Crystal record: Sc4AlGaN6 (P4/nmm)

Sc4AlGaN6 was modelled from Sc2InN3 (I4/mmm; itself made from ScN by substitution) by replacing In by Ga, then making a 2 + 2 superlattice of Ga and Al (001) planes.

Method
PBEsol: plane-wave DFT (VASP), gave the structure
SevenNet-0: machine-learned potential, relaxed for itself

Computing times, on virtual CPUs of a shared server
Method | k-points | One run
PBEsol (VASP) | 7×7×1 | 5.7 min on 1 CPU
SevenNet-0 | n/a | 1.1 s on 1 CPU
One run is the wall time to compute the 24-atom cell from scratch, at fixed geometry with those k-points, plus any analysis of its bands, orbitals and charges, which differs between methods.

Structure
Tetragonal, P4/nmm (No. 129, origin choice 1), with a = 3.113 Å, c = 26.130 Å
N 2c (1/2, 0, 0.0448), 2c (0, 1/2, 0.4567), 2c (0, 1/2, 0.2911), 2c (1/2, 0, 0.2029), 2c (0, 1/2, 0.1237), 2c (1/2, 0, 0.3737)
Sc 2c (0, 1/2, 0.0431), 2c (1/2, 0, 0.4562), 2c (0, 1/2, 0.2044), 2c (1/2, 0, 0.2912)
Al 2c (1/2, 0, 0.1238)
Ga 2c (0, 1/2, 0.3738)

Sc has 6 N at 2.11 to 2.31 Å; Al has 6 N at 2.06 to 2.20 Å; Ga has 6 N at 2.16 to 2.20 Å.

Properties
Method | Band gap (eV) | Formation energy (eV/atom) | Volume per atom (Å³)
PBEsol | 0.20 | −1.571 | 10.55
SevenNet-0 | n/a | −1.482 | 10.74

The PBEsol gap is so narrow that the bands may be crossed or inverted.

Stability
At 0 K, SevenNet-0 finds it unstable, with imaginary vibration at the zone centre (down to 144i cm⁻¹).